Relaxed structures: MoIr

In MoIr, every Ir atom was replaced by Ni, Rh or Pt. Each began in the structure of MoIr, and the atoms and the lattice relaxed within its symmetry.

MoIr (P4/mmm), relaxed in LDA (VASP):
{"group": "P4/mmm", "cell": {"a": 2.73, "c": 3.862}, "sites": [["Ir", "1d", 0.5, 0.5, 0.5], ["Mo", "1a", 0, 0, 0]]}

MoIr (P4/mmm), relaxed in MS-B86bl (VASP):
{"group": "P4/mmm", "cell": {"a": 2.742, "c": 3.886}, "sites": [["Ir", "1d", 0.5, 0.5, 0.5], ["Mo", "1a", 0, 0, 0]]}

MoIr (P4/mmm), relaxed in r2SCAN+rVV10 (our DFT code):
{"group": "P4/mmm", "cell": {"a": 2.746, "c": 3.885}, "sites": [["Ir", "1d", 0.5, 0.5, 0.5], ["Mo", "1a", 0, 0, 0]]}

MoIr (P4/mmm), relaxed in HSE06 (our DFT code):
{"group": "P4/mmm", "cell": {"a": 2.739, "c": 3.868}, "sites": [["Ir", "1d", 0.5, 0.5, 0.5], ["Mo", "1a", 0, 0, 0]]}

MoIr (P4/mmm), relaxed in HISS (our DFT code):
{"group": "P4/mmm", "cell": {"a": 2.73, "c": 3.857}, "sites": [["Ir", "1d", 0.5, 0.5, 0.5], ["Mo", "1a", 0, 0, 0]]}

MoNi (P4/mmm), relaxed in MS-B86bl (VASP):
{"group": "P4/mmm", "cell": {"a": 2.619, "c": 3.762}, "sites": [["Mo", "1a", 0, 0, 0], ["Ni", "1d", 0.5, 0.5, 0.5]]}

MoNi (P4/mmm), relaxed in HSE06 (our DFT code):
{"group": "P4/mmm", "cell": {"a": 2.604, "c": 3.756}, "sites": [["Mo", "1a", 0, 0, 0], ["Ni", "1d", 0.5, 0.5, 0.5]]}

MoNi (P4/mmm), relaxed in HISS (our DFT code):
{"group": "P4/mmm", "cell": {"a": 2.596, "c": 3.739}, "sites": [["Mo", "1a", 0, 0, 0], ["Ni", "1d", 0.5, 0.5, 0.5]]}

MoRh (P4/mmm), relaxed in r2SCAN+rVV10 (our DFT code):
{"group": "P4/mmm", "cell": {"a": 2.72, "c": 3.886}, "sites": [["Mo", "1a", 0, 0, 0], ["Rh", "1d", 0.5, 0.5, 0.5]]}

MoRh (P4/mmm), relaxed in HSE06 (our DFT code):
{"group": "P4/mmm", "cell": {"a": 2.71, "c": 3.875}, "sites": [["Mo", "1a", 0, 0, 0], ["Rh", "1d", 0.5, 0.5, 0.5]]}

MoRh (P4/mmm), relaxed in HISS (our DFT code):
{"group": "P4/mmm", "cell": {"a": 2.701, "c": 3.865}, "sites": [["Mo", "1a", 0, 0, 0], ["Rh", "1d", 0.5, 0.5, 0.5]]}

MoPt (P4/mmm), relaxed in r2SCAN+rVV10 (our DFT code):
{"group": "P4/mmm", "cell": {"a": 2.698, "c": 4.125}, "sites": [["Mo", "1a", 0, 0, 0], ["Pt", "1d", 0.5, 0.5, 0.5]]}

MoPt (P4/mmm), relaxed in HSE06 (our DFT code):
{"group": "P4/mmm", "cell": {"a": 2.691, "c": 4.125}, "sites": [["Mo", "1a", 0, 0, 0], ["Pt", "1d", 0.5, 0.5, 0.5]]}

MoPt (P4/mmm), relaxed in HISS (our DFT code):
{"group": "P4/mmm", "cell": {"a": 2.677, "c": 4.132}, "sites": [["Mo", "1a", 0, 0, 0], ["Pt", "1d", 0.5, 0.5, 0.5]]}

MoNi (P4/mmm), held on the lattice of MoIr, spin-polarized, relaxed in r2SCAN (our DFT code):
{"group": "P4/mmm", "cell": {"a": 2.753, "c": 3.895}, "sites": [["Mo", "1a", 0, 0, 0], ["Ni", "1d", 0.5, 0.5, 0.5]]}

MoNi (P4/mmm), held on the lattice of MoIr, spin-polarized, relaxed in PBEsol (our DFT code):
{"group": "P4/mmm", "cell": {"a": 2.739, "c": 3.878}, "sites": [["Mo", "1a", 0, 0, 0], ["Ni", "1d", 0.5, 0.5, 0.5]]}

MoNi (P4/mmm), held on the lattice of MoIr, spin-polarized, relaxed in r2SCAN+rVV10 (our DFT code):
{"group": "P4/mmm", "cell": {"a": 2.746, "c": 3.885}, "sites": [["Mo", "1a", 0, 0, 0], ["Ni", "1d", 0.5, 0.5, 0.5]]}

MoNi (P4/mmm), held on the lattice of MoIr, spin-polarized, relaxed in HSE06 (our DFT code):
{"group": "P4/mmm", "cell": {"a": 2.74, "c": 3.867}, "sites": [["Mo", "1a", 0, 0, 0], ["Ni", "1d", 0.5, 0.5, 0.5]]}

MoNi (P4/mmm), held on the lattice of MoIr, spin-polarized, relaxed in HISS (our DFT code):
{"group": "P4/mmm", "cell": {"a": 2.73, "c": 3.857}, "sites": [["Mo", "1a", 0, 0, 0], ["Ni", "1d", 0.5, 0.5, 0.5]]}
